Relaxed structures: Nb

A uniaxial stress strained pure Nb along [110]. Positive strain is tensile. The atoms and the rest of the lattice relaxed, so that the only stress is the imposed one.

Nb (Im-3m), -1% uniaxial strain along [110], relaxed in r2SCAN:
{"group": "Fmmm", "cell": {"a": 3.308, "b": 4.623, "c": 4.702}, "sites": [["Nb", "4a", 0, 0, 0]]}

Nb (Im-3m), -1% uniaxial strain along [110], relaxed in PBEsol:
{"group": "Fmmm", "cell": {"a": 3.276, "b": 4.579, "c": 4.657}, "sites": [["Nb", "4a", 0, 0, 0]]}

Nb (Im-3m), -2% uniaxial strain along [110], relaxed in r2SCAN:
{"group": "Fmmm", "cell": {"a": 3.313, "b": 4.576, "c": 4.74}, "sites": [["Nb", "4a", 0, 0, 0]]}

Nb (Im-3m), -2% uniaxial strain along [110], relaxed in PBEsol:
{"group": "Fmmm", "cell": {"a": 3.282, "b": 4.533, "c": 4.693}, "sites": [["Nb", "4a", 0, 0, 0]]}

Nb (Im-3m), -3% uniaxial strain along [110], relaxed in r2SCAN:
{"group": "Fmmm", "cell": {"a": 3.319, "b": 4.529, "c": 4.782}, "sites": [["Nb", "4a", 0, 0, 0]]}

Nb (Im-3m), -3% uniaxial strain along [110], relaxed in PBEsol:
{"group": "Fmmm", "cell": {"a": 3.29, "b": 4.486, "c": 4.728}, "sites": [["Nb", "4a", 0, 0, 0]]}

Nb (Im-3m), -3% uniaxial strain along [110], other dimensions held, relaxed in r2SCAN:
{"group": "Fmmm", "cell": {"a": 3.302, "b": 4.529, "c": 4.669}, "sites": [["Nb", "4a", 0, 0, 0]]}

Nb (Im-3m), -3% uniaxial strain along [110], other dimensions held, relaxed in PBEsol:
{"group": "Fmmm", "cell": {"a": 3.271, "b": 4.486, "c": 4.625}, "sites": [["Nb", "4a", 0, 0, 0]]}
